Crystal record: NiTa (Cmcm)

NiTa was built from NiTi (Cmcm) by replacing Ti by Ta.

How was it computed?
We optimised the atoms and lattice with plane-wave r2SCAN in our DFT code, keeping the symmetry. For comparison we relaxed it with the hybrid HSE06 (our DFT code) and PBEsol (our DFT code).

Computing times, on virtual CPUs of a shared AMD EPYC server
Method | k-points | One run
r2SCAN (our DFT code) | 13×13×9 | 55 s on 1 CPU
r2SCAN (VASP) | 13×13×9 | not given
PBEsol (our DFT code) | 13×13×9 | 39 s on 1 CPU
mBEEF (VASP) | 13×13×9 | not given
r2SCAN (our DFT code, second run) | 13×13×9 | 32 s on 1 CPU
HSE06 (our DFT code) | 11×11×7 | 33 s on 6 CPUs
RPA@r2SCAN (VASP) | n/a | not given
One run is the wall time to compute the 4-atom cell from scratch, at fixed geometry with those k-points, plus any analysis of its bands, orbitals and charges, which differs between methods. The RPA's time for a cell covers about twenty starts of its program, on the primitive cell and several k-meshes, which count as one run.

A machine-learned potential finds that this structure, once disturbed, distorts and gains at least 38 meV per atom. The properties listed below are for a state with no moment on Ni. HSE06 tends to make a metal's bands too wide and its moments too large, so a GGA is often nearer to measurement. The density of states is a broadened average over interpolated bands, and can be 20% or more from the value at the Fermi level itself.

Where are the atoms?
The crystal is orthorhombic (Cmcm). Its primitive cell in POSCAR format:
NiTa
1.0
-4.175 -2.8789 0
5.0713 -0.0182 0
0 0 3.8914
Ta Ni
2 2
Direct
0.8504 0.1496 0.75
0.1496 0.8504 0.25
0.575 0.425 0.75
0.425 0.575 0.25

What does the calculation predict?
Property | r2SCAN | HSE06 | PBEsol
Formation energy (eV/atom) | −0.178 | −0.134 | −0.204
Volume per atom (Å³) | 14.28 | 14.24 | 14.09
Bulk modulus (GPa) | n/a | 232 | 232
Density of states at E_F (states/eV per atom) | 0.83 | 0.53 | 0.85
Shear modulus (GPa) | n/a | n/a | 68
Debye temperature from elasticity (K) | n/a | n/a | 304

It has no band gap in r2SCAN, and the states at the Fermi level are mainly Ta d and Ni d. It has none in HSE06 either. The machine-learned potential PET-OMat-S disagrees on the shear modulus, giving 48 GPa. The force field EAM has no result, as it relaxes the crystal to another structure.

What is known of its stability?
At 0 K, r2SCAN finds no imaginary vibration at the zone centre, though the machine-learned potential PET-OMat-S finds it unstable, with imaginary vibration in a supercell of 64 atoms (down to 66i cm⁻¹). The RPA's numerical error is about 5 meV per atom in a crystal with a clear gap and 15 in one without, or at times three times that, so it doesn't resolve smaller differences. Its formation energies count from magnetic elements whose own energies can be 0.1 to 0.2 eV per atom off. In RPA@r2SCAN (VASP), at the r2SCAN geometry, this crystal's formation energy from the elements is −0.146 eV/atom.